Relaxed structures: CoNiCu3

Shear strain was applied to CoNiCu3 between [001] and [010]. The strain is the decrease of the right angle between them, in hundredths of a radian. Indices refer to the conventional cell of the ordered crystal (Imm2). Only the atoms relaxed in the strained cells.

CoNiCu3 (Imm2), +1.8% shear strain between [001] and [010], spin-polarized, relaxed in r2SCAN (VASP):
{"group": "Cm", "cell": {"a": 12.944, "b": 2.478, "c": 3.621, "beta": 105.21}, "sites": [["Co", "2a", 0.1026, 0.5, 0.6032], ["Cu", "2a", 0.2012, 0, 0.2008], ["Cu", "2a", 0.3986, 0, 0.3986], ["Cu", "2a", 0.4997, 0.5, 0.0002], ["Ni", "2a", 0.2979, 0.5, 0.7972]]}

CoNiCu3 (Imm2), +1.8% shear strain between [001] and [010], spin-polarized, relaxed in PBEsol (VASP):
{"group": "Cm", "cell": {"a": 12.82, "b": 2.456, "c": 3.605, "beta": 105.3}, "sites": [["Co", "2a", 0.1022, 0.5, 0.6028], ["Cu", "2a", 0.0007, 0, 0.001], ["Cu", "2a", 0.2003, 0, 0.2001], ["Cu", "2a", 0.399, 0, 0.399], ["Ni", "2a", 0.2978, 0.5, 0.797]]}

CoNiCu3 (Imm2), +5.4% shear strain between [001] and [010], spin-polarized, relaxed in r2SCAN (VASP):
{"group": "Cm", "cell": {"a": 12.821, "b": 2.478, "c": 3.622, "beta": 103.29}, "sites": [["Co", "2a", 0.1026, 0.5, 0.6044], ["Cu", "2a", 0.2012, 0, 0.2001], ["Cu", "2a", 0.3986, 0, 0.3991], ["Cu", "2a", 0.4996, 0.5, 0.001], ["Ni", "2a", 0.2979, 0.5, 0.7955]]}

CoNiCu3 (Imm2), +5.4% shear strain between [001] and [010], spin-polarized, relaxed in PBEsol (VASP):
{"group": "Cm", "cell": {"a": 12.698, "b": 2.456, "c": 3.606, "beta": 103.38}, "sites": [["Co", "2a", 0.1023, 0.5, 0.6042], ["Cu", "2a", 0.0007, 0, 0.0018], ["Cu", "2a", 0.2003, 0, 0.1995], ["Cu", "2a", 0.399, 0, 0.3991], ["Ni", "2a", 0.2977, 0.5, 0.7954]]}
